Crystal record: Th4FeSn3N4As4 (I-42m)

Th4FeSn3N4As4 was modelled from ThFeNAs (P4/nmm) by replacing 75% of the Fe by Sn in an ordered pattern.

PBEsol: plane-wave DFT (VASP), gave the structure
HSE06: hybrid DFT (VASP), at the PBEsol geometry
MACE-MPA-0: machine-learned potential, relaxed for itself

Computing times, on virtual CPUs of a shared AMD EPYC server
Method | k-points | One run
PBEsol (VASP) | 6×6×6 | 6.2 min on 16 CPUs
r2SCAN (VASP) | 6×6×6 | 14 min on 16 CPUs
HSE06 (VASP) | 3×3×3 | 52 min on 16 CPUs
MACE-MPA-0 | n/a | under 1 s on 1 CPU
One run is the wall time to compute the 16-atom cell from scratch, at fixed geometry with those k-points, plus any analysis of its bands, orbitals and charges, which differs between methods.

An atom moved by 1.0 Å as the cell relaxed, so its bonds may not be those that it was built with. A machine-learned potential finds that this structure, once disturbed, distorts and gains at least 40 meV per atom. The density of states is a broadened average over interpolated bands, and can be 20% or more from the value at the Fermi level itself. The spins were started parallel, and another order may lie lower.

Property | Method and value
Formation energy (eV/atom) | PBEsol gives −0.921, MACE-MPA-0 gives −0.887
Spin moment per atom (μB) | PBEsol gives 0.16, HSE06 gives 0.24
Volume per atom (Å³) | PBEsol gives 21.81, MACE-MPA-0 gives 20.43
Density of states within 0.4 eV of E_F (states/eV per atom) | PBEsol gives 0.43

It has no band gap in PBEsol, and the states at the Fermi level are mainly Fe d and As p.

At 0 K, MACE-MPA-0 finds it unstable, with imaginary vibration at the zone centre (down to 36i cm⁻¹).

The crystal is tetragonal (I-42m). Its primitive cell in fractional coordinates:
a, b, c = 5.827, 5.827, 11.07 Å; α, β, γ = 105.26°, 105.26°, 90°
N 0.25 0.25 0.5
N 0.75 0.75 0.5
N 0.2464 0.7464 0.4929
N 0.7536 0.2536 0.5071
Sn 0 0 0
Sn 0.5 0.5 0
Sn 0 0.5 0
Fe 0.5 0 0
As 0.2412 0.0603 0.8015
As 0.5603 0.7412 0.8015
As 0.4397 0.9397 0.1985
As 0.7588 0.2588 0.1985
Th 0.9426 0.9487 0.3914
Th 0.4487 0.4426 0.3914
Th 0.5513 0.0513 0.6086
Th 0.0574 0.5574 0.6086